Relaxed structures: Sc3GaC

In Sc3GaC, every C atom was replaced by Si or Ge. Each began in the structure of Sc3GaC, and the atoms and the lattice relaxed within its symmetry.

Sc3GaC (Pm-3m), relaxed in PBE (GPAW):
{"group": "Pm-3m", "cell": {"a": 4.477}, "sites": [["C", "1b", 0.5, 0.5, 0.5], ["Ga", "1a", 0, 0, 0], ["Sc", "3c", 0, 0.5, 0.5]]}
